Relaxed structures: Sc3Rh2Al

Films of Sc3Rh2Al with (110) faces were cut to different thicknesses. Each has the bulk's composition, and bare surfaces. The in-plane lattice was held at the bulk's, and all atoms relaxed.

The (110) surface of Sc3Rh2Al (P4/mmm), 4.6 Å film, relaxed in r2SCAN:
12
Lattice="9.9239 0 0 0 4.5964 0 0 0 15.2827" pbc="T T F"
Sc 3.091 2.298 6.41
Sc 6.833 2.298 6.41
Sc 0 2.298 6.52
Rh 1.664 0 6.698
Al 4.962 0 6.675
Rh 8.259 0 6.698
Rh 1.664 2.298 8.584
Al 4.962 2.298 8.607
Rh 8.259 2.298 8.584
Sc 0 0 8.763
Sc 3.091 0 8.872
Sc 6.833 0 8.872

The (110) surface of Sc3Rh2Al (P4/mmm), 4.6 Å film, relaxed in PBEsol:
12
Lattice="9.8317 0 0 0 4.5638 0 0 0 15.2827" pbc="T T F"
Sc 3.064 2.282 6.415
Sc 6.768 2.282 6.415
Sc 0 2.282 6.518
Rh 1.647 0 6.711
Al 4.916 0 6.674
Rh 8.185 0 6.711
Rh 1.647 2.282 8.572
Al 4.916 2.282 8.609
Rh 8.185 2.282 8.572
Sc 0 0 8.764
Sc 3.064 0 8.867
Sc 6.768 0 8.867

The (110) surface of Sc3Rh2Al (P4/mmm), 6.8 Å film, relaxed in r2SCAN:
18
Lattice="9.9239 0 0 0 4.5964 0 0 0 17.5654" pbc="T T F"
Sc 3.145 2.298 6.418
Sc 6.779 2.298 6.418
Al 4.962 0 6.465
Sc 0 2.298 6.515
Rh 1.648 0 6.651
Rh 8.276 0 6.651
Sc 0 0 8.783
Sc 3.133 0 8.783
Sc 6.791 0 8.783
Rh 1.649 2.298 8.783
Al 4.962 2.298 8.783
Rh 8.275 2.298 8.783
Rh 1.648 0 10.914
Rh 8.276 0 10.914
Sc 0 2.298 11.05
Al 4.962 0 11.1
Sc 3.145 2.298 11.148
Sc 6.779 2.298 11.148

The (110) surface of Sc3Rh2Al (P4/mmm), 6.8 Å film, relaxed in PBEsol:
18
Lattice="9.8317 0 0 0 4.5638 0 0 0 17.5654" pbc="T T F"
Sc 3.107 2.282 6.434
Sc 6.725 2.282 6.434
Al 4.916 0 6.481
Sc 0 2.282 6.53
Rh 1.633 0 6.666
Rh 8.199 0 6.666
Sc 0 0 8.783
Sc 3.11 0 8.783
Sc 6.722 0 8.783
Rh 1.633 2.282 8.783
Al 4.916 2.282 8.783
Rh 8.198 2.282 8.783
Rh 1.633 0 10.899
Rh 8.199 0 10.899
Sc 0 2.282 11.035
Al 4.916 0 11.084
Sc 3.107 2.282 11.131
Sc 6.725 2.282 11.131

The (110) surface of Sc3Rh2Al (P4/mmm), 9.1 Å film, relaxed in r2SCAN:
24
Lattice="9.9239 0 0 0 4.5964 0 0 0 19.848" pbc="T T F"
Sc 3.096 2.298 6.374
Sc 6.828 2.298 6.374
Al 4.962 0 6.502
Sc 0 2.298 6.489
Rh 1.639 0 6.665
Rh 8.285 0 6.665
Rh 1.641 2.298 8.733
Al 4.962 2.298 8.692
Rh 8.283 2.298 8.733
Sc 0 0 8.78
Sc 3.146 0 8.784
Sc 6.778 0 8.784
Rh 1.641 0 11.115
Rh 8.283 0 11.115
Sc 0 2.298 11.068
Sc 3.146 2.298 11.064
Sc 6.778 2.298 11.064
Al 4.962 0 11.156
Rh 1.639 2.298 13.183
Rh 8.285 2.298 13.183
Al 4.962 2.298 13.346
Sc 0 0 13.359
Sc 3.096 0 13.474
Sc 6.828 0 13.474

The (110) surface of Sc3Rh2Al (P4/mmm), 9.1 Å film, relaxed in PBEsol:
24
Lattice="9.8317 0 0 0 4.5638 0 0 0 19.848" pbc="T T F"
Sc 3.064 2.282 6.401
Sc 6.767 2.282 6.401
Al 4.916 0 6.52
Sc 0 2.282 6.511
Rh 1.622 0 6.689
Rh 8.21 0 6.689
Rh 1.625 2.282 8.739
Al 4.916 2.282 8.701
Rh 8.206 2.282 8.739
Sc 0 0 8.794
Sc 3.121 0 8.792
Sc 6.711 0 8.792
Rh 1.625 0 11.109
Al 4.916 0 11.147
Rh 8.206 0 11.109
Sc 0 2.282 11.054
Sc 3.121 2.282 11.056
Sc 6.711 2.282 11.056
Rh 1.622 2.282 13.159
Rh 8.21 2.282 13.159
Sc 0 0 13.337
Al 4.916 2.282 13.328
Sc 3.064 0 13.447
Sc 6.767 0 13.447
